Computed properties of Hf2TiVTa4Ge4 (Amm2)

Hf2TiVTa4Ge4 was built from HfTiTa2Ge2 (I4mm) by replacing 50% of the Ti by V in an ordered pattern.

r2SCAN: meta-GGA DFT (our DFT code), gave the structure
HSE06: hybrid DFT (our DFT code), relaxed for itself
PBEsol: plane-wave DFT (our DFT code), relaxed for itself
PET-MAD-S 1.6: machine-learned potential, relaxed for itself

Computing times, on virtual CPUs of a shared AMD EPYC server
Method | k-points | One run
r2SCAN (our DFT code) | 6×6×6 | 3.1 min on 1 CPU
PBEsol (our DFT code) | 6×6×6 | 2 min on 1 CPU
MS2 (VASP) | 6×6×6 | not given
HSE06 (our DFT code) | 6×6×6 | 1.9 min on 12 CPUs
PET-MAD-S 1.6 | n/a | under 1 s on 1 CPU
PBEsol+DMFT (w2dynamics) | 8×6×8 | not given
One run is the wall time to compute the 12-atom cell from scratch, at fixed geometry with those k-points, plus any analysis of its bands, orbitals and charges, which differs between methods. DMFT's k-points and times are for primitive cells, which can have fewer atoms, and one run covers its bands and all the iterations of its loop.

HSE06 tends to make a metal's bands too wide and its moments too large, so a GGA is often nearer to measurement. The density of states is a broadened average over interpolated bands, and can be 20% or more from the value at the Fermi level itself.

Orthorhombic, Amm2 (No. 38), with a = 5.398 Å, b = 5.398 Å, c = 14.386 Å
V 2a (0, 0, 0.3480)
Ti 2b (1/2, 0, 0.8497)
Ge 2b (1/2, 0, 0.0375), 2a (0, 0, 0.5357), 2b (1/2, 0, 0.3155), 2a (0, 0, 0.8157)
Hf 2a (0, 0, 0.0003), 2b (1/2, 0, 0.4999)
Ta 8f (1/4, 0.250, 0.1780)

At 0 K, r2SCAN finds a vibration that is very soft or unstable.

Formation energy (eV/atom): r2SCAN gives −0.467, HSE06 gives −0.502, PBEsol gives −0.459, PET-MAD-S 1.6 gives −0.469
Volume per atom (Å³): r2SCAN gives 17.46, HSE06 gives 17.44, PBEsol gives 17.14, PET-MAD-S 1.6 gives 17.38
Density of states within 0.4 eV of E_F (states/eV per atom): r2SCAN gives 0.46, HSE06 gives 0.30, PBEsol gives 0.56

It has no band gap in r2SCAN. It has none in HSE06 either. Dynamical mean-field theory (PBEsol+DMFT in w2dynamics; U = 3.7 eV and J = 0.57 eV on Ti d; U = 4.9 eV and J = 0.64 eV on V d) describes the paramagnet at 600 K. Such results depend on U and J. The paramagnet is a Fermi liquid. It has a mass enhancement of 1.2 and no large unscreened d moment.